Crystal record: GaTaAs2Br2 (Pm)

The starting structure is that of SnSe2 (P-3m1), with Se replaced by equal parts of As and Br and Sn replaced by equal parts of Ga and Ta in one ordered arrangement.

We optimised the atoms and lattice with plane-wave PBE+D3(BJ) in GPAW, keeping the symmetry. We then ran the hybrid HSE06 (VASP) on the result. For comparison we relaxed it with the machine-learned potential PET-MAD-S 1.6+D3(BJ).

Computing times, on virtual CPUs of a shared server
Method | k-points | One run
PBE+D3(BJ) (GPAW) | 5×8×4 | 68 s on 2 CPUs
r2SCAN+rVV10 (VASP) | 5×8×4 | not given
HSE06 (VASP) | 3×4×2 | not given
PET-MAD-S 1.6+D3(BJ) | n/a | under 1 s on 1 CPU
One run is the wall time to compute the 6-atom cell from scratch, at fixed geometry with those k-points, plus any analysis of its bands, orbitals and charges, which differs between methods.

A machine-learned potential finds that this structure, once disturbed, distorts and gains at least 62 meV per atom. The HSE06 k-mesh misses a band edge, which was reached by a step of 0.14 eV along the PBE+D3(BJ) bands. The formation energy's elemental references include the Br2 molecule.

The crystal is monoclinic (Pm). Its primitive cell in fractional coordinates:
a, b, c = 5.853, 3.597, 6.556 Å; α, β, γ = 90°, 85.3°, 90°
Ga 0.9962 0.5 0.416
As 0.285 0 0.3249
As 0.6924 0.5 0.1625
Br 0.258 0.5 0.8464
Br 0.7776 0 0.6901
Ta 0.9908 0 0.06

At 0 K, PBE+D3(BJ) finds it unstable against strain.

Method | Band gap (eV) | Formation energy (eV/atom) | Volume per atom (Å³) | Highest TO phonon at Γ (cm⁻¹)
PBE+D3(BJ) | 0.36 | −0.401 | 22.93 | 267
HSE06 | 0.75 | n/a | n/a | n/a
PET-MAD-S 1.6+D3(BJ) | n/a | −0.497 | 23.40 | 274

In PBE+D3(BJ) the gap is indirect; the valence edge is mainly Ta d, Br p and As p.